Relaxed structures: CdZnTe2

In CdZnTe2, every Zn atom was replaced by Mg, Mn or Hg. Each began in the structure of CdZnTe2, and the atoms and the lattice relaxed within its symmetry.

CdZnTe2 (Pmm2), relaxed in r2SCAN:
{"group": "Pmm2", "cell": {"a": 4.462, "b": 4.462, "c": 19.16}, "sites": [["Cd", "1a", 0, 0, 0.9915], ["Cd", "1d", 0.5, 0.5, 0.1709], ["Cd", "1d", 0.5, 0.5, 0.5043], ["Te", "1b", 0, 0.5, 0.0812], ["Te", "1b", 0, 0.5, 0.4142], ["Te", "1b", 0, 0.5, 0.7478], ["Te", "1c", 0.5, 0, 0.2611], ["Te", "1c", 0.5, 0, 0.5944], ["Te", "1c", 0.5, 0, 0.9013], ["Zn", "1a", 0, 0, 0.3376], ["Zn", "1a", 0, 0, 0.6709], ["Zn", "1d", 0.5, 0.5, 0.8248]]}

CdZnTe2 (Pmm2), relaxed in r2SCAN+rVV10:
{"group": "Pmm2", "cell": {"a": 4.435, "b": 4.435, "c": 19.059}, "sites": [["Cd", "1a", 0, 0, 0.9914], ["Cd", "1d", 0.5, 0.5, 0.171], ["Cd", "1d", 0.5, 0.5, 0.5043], ["Te", "1b", 0, 0.5, 0.0812], ["Te", "1b", 0, 0.5, 0.4142], ["Te", "1b", 0, 0.5, 0.7478], ["Te", "1c", 0.5, 0, 0.2611], ["Te", "1c", 0.5, 0, 0.5944], ["Te", "1c", 0.5, 0, 0.9012], ["Zn", "1a", 0, 0, 0.3377], ["Zn", "1a", 0, 0, 0.6709], ["Zn", "1d", 0.5, 0.5, 0.8248]]}

CdZnTe2 (Pmm2), relaxed in HISS:
{"group": "Pmm2", "cell": {"a": 4.451, "b": 4.451, "c": 19.088}, "sites": [["Cd", "1a", 0, 0, 0.992], ["Cd", "1d", 0.5, 0.5, 0.1706], ["Cd", "1d", 0.5, 0.5, 0.504], ["Te", "1b", 0, 0.5, 0.0813], ["Te", "1b", 0, 0.5, 0.4143], ["Te", "1b", 0, 0.5, 0.748], ["Te", "1c", 0.5, 0, 0.2603], ["Te", "1c", 0.5, 0, 0.5936], ["Te", "1c", 0.5, 0, 0.9024], ["Zn", "1a", 0, 0, 0.3373], ["Zn", "1a", 0, 0, 0.6706], ["Zn", "1d", 0.5, 0.5, 0.8254]]}

CdMgTe2 (Pmm2), relaxed in r2SCAN+rVV10:
{"group": "Pmm2", "cell": {"a": 4.587, "b": 4.587, "c": 19.38}, "sites": [["Cd", "1a", 0, 0, 0.0016], ["Cd", "1d", 0.5, 0.5, 0.4992], ["Cd", "1d", 0.5, 0.5, 0.8324], ["Mg", "1a", 0, 0, 0.3326], ["Mg", "1a", 0, 0, 0.6658], ["Mg", "1d", 0.5, 0.5, 0.1683], ["Te", "1b", 0, 0.5, 0.0867], ["Te", "1b", 0, 0.5, 0.4141], ["Te", "1b", 0, 0.5, 0.7473], ["Te", "1c", 0.5, 0, 0.2504], ["Te", "1c", 0.5, 0, 0.5844], ["Te", "1c", 0.5, 0, 0.917]]}

CdMgTe2 (Pmm2), relaxed in HISS:
{"group": "Pmm2", "cell": {"a": 4.594, "b": 4.594, "c": 19.421}, "sites": [["Cd", "1a", 0, 0, 0.0015], ["Cd", "1d", 0.5, 0.5, 0.4993], ["Cd", "1d", 0.5, 0.5, 0.8325], ["Mg", "1a", 0, 0, 0.3327], ["Mg", "1a", 0, 0, 0.6659], ["Mg", "1d", 0.5, 0.5, 0.1681], ["Te", "1b", 0, 0.5, 0.0863], ["Te", "1b", 0, 0.5, 0.4145], ["Te", "1b", 0, 0.5, 0.7477], ["Te", "1c", 0.5, 0, 0.2504], ["Te", "1c", 0.5, 0, 0.5841], ["Te", "1c", 0.5, 0, 0.917]]}

CdMgTe2 (Pmm2), relaxed in HSE06:
{"group": "Pmm2", "cell": {"a": 4.611, "b": 4.611, "c": 19.49}, "sites": [["Cd", "1a", 0, 0, 0.998], ["Cd", "1d", 0.5, 0.5, 0.1677], ["Cd", "1d", 0.5, 0.5, 0.501], ["Mg", "1a", 0, 0, 0.3344], ["Mg", "1a", 0, 0, 0.6676], ["Mg", "1d", 0.5, 0.5, 0.8314], ["Te", "1b", 0, 0.5, 0.0829], ["Te", "1b", 0, 0.5, 0.4158], ["Te", "1b", 0, 0.5, 0.7495], ["Te", "1c", 0.5, 0, 0.2529], ["Te", "1c", 0.5, 0, 0.5861], ["Te", "1c", 0.5, 0, 0.9129]]}

CdMnTe2 (Pmm2), spin-polarized, not the ground state, relaxed in PBEsol:
{"group": "Pmm2", "cell": {"a": 4.517, "b": 4.517, "c": 18.936}, "sites": [["Cd", "1a", 0, 0, 0.005], ["Cd", "1d", 0.5, 0.5, 0.4978], ["Cd", "1d", 0.5, 0.5, 0.8302], ["Mn", "1a", 0, 0, 0.3312], ["Mn", "1a", 0, 0, 0.664], ["Mn", "1d", 0.5, 0.5, 0.1716], ["Te", "1b", 0, 0.5, 0.0934], ["Te", "1b", 0, 0.5, 0.4095], ["Te", "1b", 0, 0.5, 0.7418], ["Te", "1c", 0.5, 0, 0.2514], ["Te", "1c", 0.5, 0, 0.5862], ["Te", "1c", 0.5, 0, 0.9176]]}

CdMnTe2 (Pmm2), spin-polarized, not the ground state, relaxed in r2SCAN+rVV10:
{"group": "Pmm2", "cell": {"a": 4.551, "b": 4.551, "c": 19.163}, "sites": [["Cd", "1a", 0, 0, 0.0038], ["Cd", "1d", 0.5, 0.5, 0.4984], ["Cd", "1d", 0.5, 0.5, 0.831], ["Mn", "1a", 0, 0, 0.3317], ["Mn", "1a", 0, 0, 0.6646], ["Mn", "1d", 0.5, 0.5, 0.1705], ["Te", "1b", 0, 0.5, 0.091], ["Te", "1b", 0, 0.5, 0.4112], ["Te", "1b", 0, 0.5, 0.7438], ["Te", "1c", 0.5, 0, 0.2511], ["Te", "1c", 0.5, 0, 0.5855], ["Te", "1c", 0.5, 0, 0.9174]]}

CdMnTe2 (Pmm2), spin-polarized, not the ground state, relaxed in HISS:
{"group": "Pmm2", "cell": {"a": 4.582, "b": 4.582, "c": 19.342}, "sites": [["Cd", "1a", 0, 0, 0.9978], ["Cd", "1d", 0.5, 0.5, 0.168], ["Cd", "1d", 0.5, 0.5, 0.501], ["Mn", "1a", 0, 0, 0.3345], ["Mn", "1a", 0, 0, 0.6676], ["Mn", "1d", 0.5, 0.5, 0.8312], ["Te", "1b", 0, 0.5, 0.0829], ["Te", "1b", 0, 0.5, 0.4154], ["Te", "1b", 0, 0.5, 0.7494], ["Te", "1c", 0.5, 0, 0.2536], ["Te", "1c", 0.5, 0, 0.5865], ["Te", "1c", 0.5, 0, 0.9122]]}

CdHgTe2 (Pmm2), relaxed in r2SCAN:
{"group": "Pmm2", "cell": {"a": 4.646, "b": 4.646, "c": 19.664}, "sites": [["Cd", "1a", 0, 0, 0.0002], ["Cd", "1d", 0.5, 0.5, 0.1666], ["Cd", "1d", 0.5, 0.5, 0.4998], ["Hg", "1a", 0, 0, 0.3332], ["Hg", "1a", 0, 0, 0.6667], ["Hg", "1d", 0.5, 0.5, 0.8335], ["Te", "1b", 0, 0.5, 0.0834], ["Te", "1b", 0, 0.5, 0.4169], ["Te", "1b", 0, 0.5, 0.7501], ["Te", "1c", 0.5, 0, 0.2495], ["Te", "1c", 0.5, 0, 0.5828], ["Te", "1c", 0.5, 0, 0.9173]]}

CdHgTe2 (Pmm2), relaxed in PBEsol:
{"group": "Pmm2", "cell": {"a": 4.6, "b": 4.6, "c": 19.471}, "sites": [["Cd", "1a", 0, 0, 0.0003], ["Cd", "1d", 0.5, 0.5, 0.1666], ["Cd", "1d", 0.5, 0.5, 0.4998], ["Hg", "1a", 0, 0, 0.3331], ["Hg", "1a", 0, 0, 0.6666], ["Hg", "1d", 0.5, 0.5, 0.8336], ["Te", "1b", 0, 0.5, 0.0834], ["Te", "1b", 0, 0.5, 0.4169], ["Te", "1b", 0, 0.5, 0.7501], ["Te", "1c", 0.5, 0, 0.2495], ["Te", "1c", 0.5, 0, 0.5828], ["Te", "1c", 0.5, 0, 0.9174]]}

CdHgTe2 (Pmm2), relaxed in r2SCAN+rVV10:
{"group": "Pmm2", "cell": {"a": 4.615, "b": 4.615, "c": 19.53}, "sites": [["Cd", "1a", 0, 0, 0.0001], ["Cd", "1d", 0.5, 0.5, 0.1667], ["Cd", "1d", 0.5, 0.5, 0.4999], ["Hg", "1a", 0, 0, 0.3333], ["Hg", "1a", 0, 0, 0.6667], ["Hg", "1d", 0.5, 0.5, 0.8334], ["Te", "1b", 0, 0.5, 0.0834], ["Te", "1b", 0, 0.5, 0.4169], ["Te", "1b", 0, 0.5, 0.75], ["Te", "1c", 0.5, 0, 0.2496], ["Te", "1c", 0.5, 0, 0.5829], ["Te", "1c", 0.5, 0, 0.9171]]}

CdHgTe2 (Pmm2), relaxed in HISS:
{"group": "Pmm2", "cell": {"a": 4.613, "b": 4.613, "c": 19.556}, "sites": [["Cd", "1a", 0, 0, 0.9998], ["Cd", "1d", 0.5, 0.5, 0.1668], ["Cd", "1d", 0.5, 0.5, 0.5001], ["Hg", "1a", 0, 0, 0.3334], ["Hg", "1a", 0, 0, 0.6669], ["Hg", "1d", 0.5, 0.5, 0.833], ["Te", "1b", 0, 0.5, 0.0833], ["Te", "1b", 0, 0.5, 0.4167], ["Te", "1b", 0, 0.5, 0.7499], ["Te", "1c", 0.5, 0, 0.2502], ["Te", "1c", 0.5, 0, 0.5835], ["Te", "1c", 0.5, 0, 0.9164]]}

CdHgTe2 (Pmm2), relaxed in HSE06:
{"group": "Pmm2", "cell": {"a": 4.642, "b": 4.642, "c": 19.675}, "sites": [["Cd", "1a", 0, 0, 0.9999], ["Cd", "1d", 0.5, 0.5, 0.1667], ["Cd", "1d", 0.5, 0.5, 0.5], ["Hg", "1a", 0, 0, 0.3333], ["Hg", "1a", 0, 0, 0.6668], ["Hg", "1d", 0.5, 0.5, 0.8332], ["Te", "1b", 0, 0.5, 0.0833], ["Te", "1b", 0, 0.5, 0.4168], ["Te", "1b", 0, 0.5, 0.75], ["Te", "1c", 0.5, 0, 0.25], ["Te", "1c", 0.5, 0, 0.5833], ["Te", "1c", 0.5, 0, 0.9167]]}

CdMnTe2 (Pmm2), held on the lattice of CdZnTe2, spin-polarized, relaxed in r2SCAN:
{"group": "Pmm2", "cell": {"a": 4.463, "b": 4.463, "c": 19.149}, "sites": [["Cd", "1a", 0, 0, 0.0039], ["Cd", "1d", 0.5, 0.5, 0.4983], ["Cd", "1d", 0.5, 0.5, 0.8309], ["Mn", "1a", 0, 0, 0.3317], ["Mn", "1a", 0, 0, 0.6646], ["Mn", "1d", 0.5, 0.5, 0.1705], ["Te", "1b", 0, 0.5, 0.0912], ["Te", "1b", 0, 0.5, 0.4111], ["Te", "1b", 0, 0.5, 0.7437], ["Te", "1c", 0.5, 0, 0.2511], ["Te", "1c", 0.5, 0, 0.5855], ["Te", "1c", 0.5, 0, 0.9174]]}

CdMnTe2 (Pmm2), held on the lattice of CdZnTe2, spin-polarized, relaxed in PBEsol:
{"group": "Pmm2", "cell": {"a": 4.426, "b": 4.426, "c": 18.945}, "sites": [["Cd", "1a", 0, 0, 0.0053], ["Cd", "1d", 0.5, 0.5, 0.4976], ["Cd", "1d", 0.5, 0.5, 0.8303], ["Mn", "1a", 0, 0, 0.331], ["Mn", "1a", 0, 0, 0.6639], ["Mn", "1d", 0.5, 0.5, 0.1719], ["Te", "1b", 0, 0.5, 0.0938], ["Te", "1b", 0, 0.5, 0.4092], ["Te", "1b", 0, 0.5, 0.7418], ["Te", "1c", 0.5, 0, 0.2514], ["Te", "1c", 0.5, 0, 0.586], ["Te", "1c", 0.5, 0, 0.9178]]}

CdMnTe2 (Pmm2), held on the lattice of CdZnTe2, spin-polarized, relaxed in r2SCAN+rVV10:
{"group": "Pmm2", "cell": {"a": 4.437, "b": 4.437, "c": 19.047}, "sites": [["Cd", "1a", 0, 0, 0.9961], ["Cd", "1d", 0.5, 0.5, 0.1691], ["Cd", "1d", 0.5, 0.5, 0.5016], ["Mn", "1a", 0, 0, 0.3354], ["Mn", "1a", 0, 0, 0.6683], ["Mn", "1d", 0.5, 0.5, 0.8295], ["Te", "1b", 0, 0.5, 0.0826], ["Te", "1b", 0, 0.5, 0.4144], ["Te", "1b", 0, 0.5, 0.7489], ["Te", "1c", 0.5, 0, 0.2564], ["Te", "1c", 0.5, 0, 0.5888], ["Te", "1c", 0.5, 0, 0.9088]]}

CdMnTe2 (Pmm2), held on the lattice of CdZnTe2, spin-polarized, relaxed in HISS:
{"group": "Pmm2", "cell": {"a": 4.451, "b": 4.451, "c": 19.087}, "sites": [["Cd", "1a", 0, 0, 0.9976], ["Cd", "1d", 0.5, 0.5, 0.1682], ["Cd", "1d", 0.5, 0.5, 0.501], ["Mn", "1a", 0, 0, 0.3346], ["Mn", "1a", 0, 0, 0.6676], ["Mn", "1d", 0.5, 0.5, 0.831], ["Te", "1b", 0, 0.5, 0.0829], ["Te", "1b", 0, 0.5, 0.4153], ["Te", "1b", 0, 0.5, 0.7493], ["Te", "1c", 0.5, 0, 0.254], ["Te", "1c", 0.5, 0, 0.5868], ["Te", "1c", 0.5, 0, 0.9118]]}

CdMnTe2 (Pmm2), held on the lattice of CdZnTe2, spin-polarized, relaxed in HSE06:
{"group": "Pmm2", "cell": {"a": 4.478, "b": 4.478, "c": 19.19}, "sites": [["Cd", "1a", 0, 0, 0.0031], ["Cd", "1d", 0.5, 0.5, 0.4986], ["Cd", "1d", 0.5, 0.5, 0.8314], ["Mn", "1a", 0, 0, 0.332], ["Mn", "1a", 0, 0, 0.665], ["Mn", "1d", 0.5, 0.5, 0.1698], ["Te", "1b", 0, 0.5, 0.0896], ["Te", "1b", 0, 0.5, 0.4122], ["Te", "1b", 0, 0.5, 0.745], ["Te", "1c", 0.5, 0, 0.2509], ["Te", "1c", 0.5, 0, 0.585], ["Te", "1c", 0.5, 0, 0.9173]]}
